Relaxed structures: Co2P2O7

In Co2P2O7, every Co atom was replaced by Cr, Mn, Cu or Zn. Each began in the structure of Co2P2O7, and the atoms and the lattice relaxed within its symmetry.

Cr2P2O7 (P21/c), spin-polarized, relaxed in PBEsol (VASP):
{"group": "P2_1/c", "cell": {"a": 4.588, "b": 10.181, "c": 5.584, "beta": 103.43}, "sites": [["Cr", "4e", 0.4199, 0.6626, 0.1231], ["O", "2a", 0, 0, 0], ["O", "4e", 0.1262, 0.6832, 0.8013], ["O", "4e", 0.2872, 0.0183, 0.6694], ["O", "4e", 0.3646, 0.1848, 0.0141], ["P", "4e", 0.1338, 0.0981, 0.8337]]}

Mn2P2O7 (P21/c), spin-polarized, relaxed in r2SCAN (VASP):
{"group": "P2_1/c", "cell": {"a": 4.541, "b": 10.284, "c": 5.385, "beta": 97.11}, "sites": [["Mn", "4e", 0.3973, 0.6538, 0.0897], ["O", "2a", 0, 0, 0], ["O", "4e", 0.1133, 0.6979, 0.7535], ["O", "4e", 0.2882, 0.0439, 0.6435], ["O", "4e", 0.3705, 0.1781, 0.0361], ["P", "4e", 0.1418, 0.1103, 0.8499]]}

Mn2P2O7 (P21/c), spin-polarized, relaxed in PBEsol (VASP):
{"group": "P2_1/c", "cell": {"a": 4.543, "b": 10.244, "c": 5.382, "beta": 97.24}, "sites": [["Mn", "4e", 0.397, 0.6535, 0.0908], ["O", "2a", 0, 0, 0], ["O", "4e", 0.115, 0.6993, 0.7574], ["O", "4e", 0.2904, 0.0431, 0.6414], ["O", "4e", 0.3728, 0.1799, 0.0364], ["P", "4e", 0.1424, 0.111, 0.8482]]}

Cu2P2O7 (P21/c), spin-polarized, relaxed in PBEsol (VASP):
{"group": "P2_1/c", "cell": {"a": 4.568, "b": 9.916, "c": 5.419, "beta": 103.27}, "sites": [["Cu", "4e", 0.4028, 0.6644, 0.1237], ["O", "2a", 0, 0, 0], ["O", "4e", 0.1174, 0.6911, 0.8042], ["O", "4e", 0.2911, 0.0197, 0.6583], ["O", "4e", 0.3733, 0.188, 0.0183], ["P", "4e", 0.1399, 0.1004, 0.8319]]}

Zn2P2O7 (P21/c), relaxed in r2SCAN (VASP):
{"group": "P2_1/c", "cell": {"a": 4.53, "b": 9.76, "c": 5.434, "beta": 98.74}, "sites": [["O", "2a", 0, 0, 0], ["O", "4e", 0.1094, 0.7007, 0.7735], ["O", "4e", 0.2874, 0.0317, 0.6457], ["O", "4e", 0.3791, 0.1842, 0.0215], ["P", "4e", 0.1451, 0.1079, 0.8405], ["Zn", "4e", 0.381, 0.6627, 0.1068]]}

Zn2P2O7 (P21/c), relaxed in PBEsol (VASP):
{"group": "P2_1/c", "cell": {"a": 4.566, "b": 9.665, "c": 5.582, "beta": 99.72}, "sites": [["O", "2a", 0, 0, 0], ["O", "4e", 0.1097, 0.6993, 0.7821], ["O", "4e", 0.2868, 0.0252, 0.6536], ["O", "4e", 0.3786, 0.1885, 0.0135], ["P", "4e", 0.1459, 0.1059, 0.8382], ["Zn", "4e", 0.3696, 0.6693, 0.12]]}

Cr2P2O7 (P21/c), held on the lattice of Co2P2O7, spin-polarized, relaxed in r2SCAN (VASP):
{"group": "P2_1/c", "cell": {"a": 4.473, "b": 9.838, "c": 5.371, "beta": 97.45}, "sites": [["Cr", "4e", 0.4244, 0.6538, 0.0992], ["O", "2a", 0, 0, 0], ["O", "4e", 0.1161, 0.699, 0.7754], ["O", "4e", 0.2837, 0.0346, 0.6393], ["O", "4e", 0.3757, 0.1796, 0.0212], ["P", "4e", 0.1357, 0.1089, 0.8377]]}

Cr2P2O7 (P21/c), held on the lattice of Co2P2O7, spin-polarized, relaxed in PBEsol (VASP):
{"group": "P2_1/c", "cell": {"a": 4.476, "b": 9.703, "c": 5.415, "beta": 97.45}, "sites": [["Cr", "4e", 0.423, 0.6535, 0.0956], ["O", "2a", 0, 0, 0], ["O", "4e", 0.116, 0.7042, 0.7733], ["O", "4e", 0.2846, 0.036, 0.637], ["O", "4e", 0.3824, 0.1798, 0.0258], ["P", "4e", 0.1378, 0.1111, 0.8388]]}
